Relaxed structures: Ni2SSe

Hydrostatic pressure was applied to Ni2SSe. The atoms and the lattice relaxed at each pressure.

Ni2SSe (P-6m2), at 1.5 GPa, relaxed in PBEsol (VASP):
{"group": "P-6m2", "cell": {"a": 3.513, "c": 5.1}, "sites": [["Ni", "2g", 0, 0, 0.2598], ["S", "1f", "2/3", "1/3", 0.5], ["Se", "1c", "1/3", "2/3", 0]]}

Ni2SSe (P-6m2), at 3 GPa, relaxed in PBEsol (VASP):
{"group": "P-6m2", "cell": {"a": 3.503, "c": 5.082}, "sites": [["Ni", "2g", 0, 0, 0.2597], ["S", "1f", "2/3", "1/3", 0.5], ["Se", "1c", "1/3", "2/3", 0]]}

Ni2SSe (P-6m2), at 4.5 GPa, relaxed in PBEsol (VASP):
{"group": "P-6m2", "cell": {"a": 3.492, "c": 5.067}, "sites": [["Ni", "2g", 0, 0, 0.2597], ["S", "1f", "2/3", "1/3", 0.5], ["Se", "1c", "1/3", "2/3", 0]]}
